Relaxed structures: Ta8Zn

One point defect at a time was put into Ta8Zn: Ta vacancy (next to 12 Ta and 2 Zn); O interstitial. The perfect cell has 27 atoms. Its lattice was held, and the atoms relaxed.

A neutral Ta vacancy (next to 12 Ta and 2 Zn) in Ta8Zn (I4/mmm), 27-atom cell, relaxed in r2SCAN:
{"group": "Fmm2", "cell": {"a": 10.257, "b": 13.63, "c": 13.63}, "sites": [["Ta", "4a", 0, 0, 0.0034], ["Ta", "8c", 0, 0.1666, 0.5051], ["Ta", "8c", 0, 0.1679, 0.1658], ["Ta", "8c", 0, 0.1708, 0.8335], ["Ta", "8d", 0.1575, 0, 0.8288], ["Ta", "8d", 0.1639, 0, 0.4924], ["Ta", "16e", 0.1618, 0.1575, 0.334], ["Ta", "16e", 0.1684, 0.1651, 0.0008], ["Ta", "16e", 0.17, 0.1632, 0.6698], ["Zn", "4a", 0, 0, 0.6578], ["Zn", "8d", 0.1617, 0, 0.1686]]}

A neutral Ta vacancy (next to 12 Ta and 2 Zn) in Ta8Zn (I4/mmm), 27-atom cell, relaxed in PBEsol:
{"group": "Fmm2", "cell": {"a": 10.143, "b": 13.568, "c": 13.568}, "sites": [["Ta", "4a", 0, 0, 0.0031], ["Ta", "8c", 0, 0.1663, 0.5047], ["Ta", "8c", 0, 0.1689, 0.1655], ["Ta", "8c", 0, 0.1706, 0.8334], ["Ta", "8d", 0.1577, 0, 0.8289], ["Ta", "8d", 0.1641, 0, 0.4931], ["Ta", "16e", 0.1621, 0.1584, 0.3336], ["Ta", "16e", 0.1682, 0.1651, 0.0006], ["Ta", "16e", 0.1705, 0.163, 0.6696], ["Zn", "4a", 0, 0, 0.658], ["Zn", "8d", 0.1594, 0, 0.1703]]}

A neutral O interstitial in Ta8Zn (I4/mmm), 27-atom cell, relaxed in r2SCAN:
{"group": "Fmm2", "cell": {"a": 10.257, "b": 13.63, "c": 13.63}, "sites": [["O", "4a", 0, 0, 0.8091], ["Ta", "4a", 0, 0, 0.3324], ["Ta", "4a", 0, 0, 0.6605], ["Ta", "8c", 0, 0.1601, 0.832], ["Ta", "8c", 0, 0.1659, 0.4958], ["Ta", "8c", 0, 0.1676, 0.1616], ["Ta", "8d", 0.1643, 0, 0.1604], ["Ta", "8d", 0.1931, 0, 0.8391], ["Ta", "16e", 0.164, 0.1695, 0.3308], ["Ta", "16e", 0.1673, 0.1629, 0.9954], ["Ta", "16e", 0.168, 0.1651, 0.6602], ["Zn", "4a", 0, 0, 0.0028], ["Zn", "8d", 0.161, 0, 0.5037]]}

A neutral O interstitial in Ta8Zn (I4/mmm), 27-atom cell, relaxed in PBEsol:
{"group": "Fmm2", "cell": {"a": 10.143, "b": 13.568, "c": 13.568}, "sites": [["O", "4a", 0, 0, 0.8091], ["Ta", "4a", 0, 0, 0.3327], ["Ta", "4a", 0, 0, 0.6603], ["Ta", "8c", 0, 0.1602, 0.8318], ["Ta", "8c", 0, 0.1661, 0.4957], ["Ta", "8c", 0, 0.1676, 0.1618], ["Ta", "8d", 0.1639, 0, 0.1606], ["Ta", "8d", 0.1942, 0, 0.839], ["Ta", "16e", 0.164, 0.1696, 0.3306], ["Ta", "16e", 0.1675, 0.1631, 0.9955], ["Ta", "16e", 0.1683, 0.1649, 0.6602], ["Zn", "4a", 0, 0, 0.002], ["Zn", "8d", 0.1612, 0, 0.5041]]}
